Relaxed structures: GeSn11

Shear strain was applied to GeSn11 between [0001] and [1-100]. The strain is the decrease of the right angle between them, in hundredths of a radian. Indices refer to the conventional cell of the ordered crystal (P31m). On the hexagonal axes of the simpler crystal in which Sn and Ge aren't told apart, [0001] is of the type <0001> and [1-100] is of the type <11-20>. Only the atoms relaxed in the strained cells.

GeSn11 (P31m), +1.5% shear strain between [0001] and [1-100], relaxed in r2SCAN (VASP):
12
Lattice="0.0517 6.8637 3.9628 -0.0517 -6.8637 3.9628 7.5381 0.0563 0" pbc="T T T"
Sn 7.046 -2.191 1.299
Sn 4.226 2.205 1.258
Ge 3.255 -6.836 3.963
Sn 0.43 -2.288 3.963
Sn 3.275 -2.26 3.963
Sn 0.465 2.287 3.963
Sn 3.31 2.316 3.963
Sn 0.678 6.865 3.963
Sn 4.246 4.71 5.221
Sn 7.025 -4.554 5.263
Sn 7.061 0.059 5.327
Sn 4.21 0.025 5.41

GeSn11 (P31m), +1.5% shear strain between [0001] and [1-100], relaxed in PBEsol (VASP):
12
Lattice="0.0513 6.8411 3.9497 -0.0513 -6.8411 3.9497 7.486 0.0561 0" pbc="T T T"
Sn 6.999 -2.184 1.295
Sn 4.193 2.198 1.254
Ge 3.235 -6.813 3.95
Sn 0.425 -2.281 3.95
Sn 3.258 -2.252 3.949
Sn 0.459 2.28 3.95
Sn 3.292 2.308 3.95
Sn 0.671 6.842 3.95
Sn 6.978 -4.538 5.246
Sn 4.213 4.694 5.204
Sn 7.014 0.059 5.309
Sn 4.178 0.025 5.391

GeSn11 (P31m), +3% shear strain between [0001] and [1-100], relaxed in r2SCAN (VASP):
12
Lattice="0.1033 6.8637 3.9628 -0.1033 -6.8637 3.9628 7.5381 0.1127 0" pbc="T T T"
Sn 7.031 -2.131 1.299
Sn 4.242 2.23 1.258
Ge 3.203 -6.809 3.963
Sn 0.413 -2.289 3.963
Sn 3.258 -2.232 3.962
Sn 0.482 2.287 3.963
Sn 3.327 2.343 3.963
Sn 0.73 6.867 3.963
Sn 4.283 4.736 5.221
Sn 6.988 -4.494 5.263
Sn 7.061 0.117 5.327
Sn 4.21 0.051 5.41

GeSn11 (P31m), +3% shear strain between [0001] and [1-100], relaxed in PBEsol (VASP):
12
Lattice="0.1026 6.8411 3.9497 -0.1026 -6.8411 3.9497 7.486 0.1123 0" pbc="T T T"
Sn 6.984 -2.124 1.294
Sn 4.208 2.223 1.255
Ge 3.184 -6.786 3.949
Sn 0.408 -2.282 3.949
Sn 3.241 -2.225 3.949
Sn 0.477 2.279 3.95
Sn 3.309 2.336 3.95
Sn 0.722 6.844 3.95
Sn 6.941 -4.478 5.246
Sn 4.249 4.719 5.204
Sn 7.014 0.118 5.309
Sn 4.178 0.05 5.391

GeSn11 (P31m), +4.5% shear strain between [0001] and [1-100], relaxed in r2SCAN (VASP):
12
Lattice="0.155 6.8637 3.9628 -0.155 -6.8637 3.9628 7.5381 0.169 0" pbc="T T T"
Sn 7.016 -2.072 1.298
Sn 4.258 2.255 1.258
Ge 3.152 -6.781 3.962
Sn 0.396 -2.289 3.962
Sn 3.241 -2.205 3.962
Sn 0.499 2.287 3.963
Sn 3.344 2.371 3.963
Sn 0.782 6.868 3.962
Sn 4.319 4.762 5.221
Sn 6.952 -4.434 5.264
Sn 7.061 0.176 5.327
Sn 4.21 0.076 5.41

GeSn11 (P31m), +4.5% shear strain between [0001] and [1-100], relaxed in PBEsol (VASP):
12
Lattice="0.1539 6.8411 3.9497 -0.1539 -6.8411 3.9497 7.486 0.1684 0" pbc="T T T"
Sn 6.969 -2.064 1.294
Sn 4.224 2.248 1.255
Ge 3.133 -6.758 3.949
Sn 0.391 -2.282 3.949
Sn 3.224 -2.197 3.949
Sn 0.494 2.279 3.95
Sn 3.327 2.364 3.95
Sn 0.773 6.845 3.949
Sn 6.904 -4.418 5.247
Sn 4.285 4.744 5.204
Sn 7.014 0.176 5.309
Sn 4.177 0.075 5.391
